Crystal record: Zn7S3Se2Te2 (Imm2)

This crystal was built from Cd7S3Se2Te2 (Imm2; itself made from CdSe by substitution) by replacing Cd by Zn.

We optimised the atoms and lattice with plane-wave PBE in Quantum ESPRESSO, keeping the symmetry. We then ran mBJ (VASP) and PBEsol+D3(BJ) (VASP) on the result. For comparison we relaxed it with the machine-learned potential SevenNet-l3i5.

Computing times, on virtual CPUs of a shared server
Method | k-points | One run
PBE (Quantum ESPRESSO) | 6×6×6 | 2.5 min on 16 CPUs
PBEsol+D3(BJ) (VASP) | 6×6×6 | not given
mBJ (VASP) | 6×6×6 | not given
SevenNet-l3i5 | n/a | under 1 s on 1 CPU
One run is the wall time to compute the 14-atom cell from scratch, at fixed geometry with those k-points, plus any analysis of its bands, orbitals and charges, which differs between methods.

Spin-orbit coupling is left out of the properties listed below, though the crystal holds Te. The formation energy's elemental references include the S8 molecule.

Orthorhombic, Imm2 (No. 44), with a = 4.060 Å, b = 28.471 Å, c = 5.703 Å
S 4d (0, 0.0647, 0.250), 2b (0, 1/2, 0.248)
Se 4d (0, 0.2123, 0.250)
Zn 2a (0, 0, 0.981), 4d (0, 0.4362, 0.980), 4d (0, 0.1357, 0.036), 4d (0, 0.2821, 0.996)
Te 4d (0, 0.3604, 0.248)

Band gap (eV): PBE gives 0.87, mBJ gives 2.22, PBEsol+D3(BJ) gives 0.76
Formation energy (eV/atom): PBE gives −0.645, SevenNet-l3i5 gives −0.655
Volume per atom (Å³): PBE gives 23.54, SevenNet-l3i5 gives 23.70
Bulk modulus (GPa): SevenNet-l3i5 gives 57
Harmonic-mean electron mass (m_e): PBE gives 0.111, PBEsol+D3(BJ) gives 0.102
Harmonic-mean hole mass (m_e): PBE gives 0.37, PBEsol+D3(BJ) gives 0.36

In PBE the gap is nearly direct; the valence edge is mainly Te p and Se p. The force field Stillinger-Weber disagrees on the bulk modulus, giving 84 GPa.

At 0 K, SevenNet-l3i5 finds no imaginary vibration in a supercell of 56 atoms.